Relaxed structures: Ti2CuZnSi4

Biaxial strain was applied to Ti2CuZnSi4 in the (110) plane. Positive strain is tensile. The atoms and the rest of the lattice relaxed, so that the only stress is the imposed one.

Ti2CuZnSi4 (P-4m2), +1.2% biaxial strain in the (110) plane, relaxed in PBEsol (VASP):
{"group": "C222", "cell": {"a": 5.019, "b": 5.103, "c": 8.647}, "sites": [["Cu", "2b", 0, 0.5, 0], ["Si", "2c", 0, 0.5, 0.5], ["Si", "2d", 0, 0, 0.5], ["Si", "4k", 0.25, 0.25, 0.2013], ["Ti", "4k", 0.25, 0.25, 0.7287], ["Zn", "2a", 0, 0, 0]]}

Ti2CuZnSi4 (P-4m2), +2.4% biaxial strain in the (110) plane, relaxed in PBEsol (VASP):
{"group": "C222", "cell": {"a": 4.999, "b": 5.163, "c": 8.75}, "sites": [["Cu", "2b", 0, 0.5, 0], ["Si", "2c", 0, 0.5, 0.5], ["Si", "2d", 0, 0, 0.5], ["Si", "4k", 0.25, 0.25, 0.2003], ["Ti", "4k", 0.25, 0.25, 0.728], ["Zn", "2a", 0, 0, 0]]}

Ti2CuZnSi4 (P-4m2), +3.6% biaxial strain in the (110) plane, relaxed in PBEsol (VASP):
{"group": "C222", "cell": {"a": 4.979, "b": 5.224, "c": 8.852}, "sites": [["Cu", "2b", 0, 0.5, 0], ["Si", "2c", 0, 0.5, 0.5], ["Si", "2d", 0, 0, 0.5], ["Si", "4k", 0.25, 0.25, 0.1993], ["Ti", "4k", 0.25, 0.25, 0.7273], ["Zn", "2a", 0, 0, 0]]}

Ti2CuZnSi4 (P-4m2), +3.6% biaxial strain in the (110) plane, other dimensions held, relaxed in PBEsol (VASP):
{"group": "C222", "cell": {"a": 5.042, "b": 5.224, "c": 8.852}, "sites": [["Cu", "2b", 0, 0.5, 0], ["Si", "2c", 0, 0.5, 0.5], ["Si", "2d", 0, 0, 0.5], ["Si", "4k", 0.25, 0.25, 0.1989], ["Ti", "4k", 0.25, 0.25, 0.7275], ["Zn", "2a", 0, 0, 0]]}
